Crystal record: Pb6O (P-31c)

This crystal was built from Ge6O (P-31c; itself made from Ti6O by substitution) by replacing Ge by Pb.

We optimised the atoms and lattice with plane-wave PBEsol in Quantum ESPRESSO, keeping the symmetry. For comparison we relaxed it with the machine-learned potential MACE-MPA-0.

Computing times, on virtual CPUs of a shared server
Method | k-points | One run
PBEsol (Quantum ESPRESSO) | 7×7×3 | 3.5 min on 16 CPUs
MACE-MPA-0 | n/a | under 1 s on 1 CPU
One run is the wall time to compute the 14-atom cell from scratch, at fixed geometry with those k-points, plus any analysis of its bands, orbitals and charges, which differs between methods.

The density of states is a broadened average over interpolated bands, and can be 20% or more from the value at the Fermi level itself.

The crystal is trigonal, P-31c (No. 163), with a = 6.076 Å, c = 11.542 Å. Its sites are O 2d (2/3, 1/3, 1/4); Pb 12i (0.0090, 0.3369, 0.3763).

At 0 K, local-orbital PBE in the program CP2K finds it unstable, with imaginary vibration at the zone centre (down to 34i cm⁻¹).

Property | PBEsol | MACE-MPA-0
Formation energy (eV/atom) | −0.196 | −0.177
Volume per atom (Å³) | 26.36 | 27.78
Density of states within 0.4 eV of E_F (states/eV per atom) | 0.47 | n/a

It has no band gap in PBEsol, and the states at the Fermi level are mainly Pb p.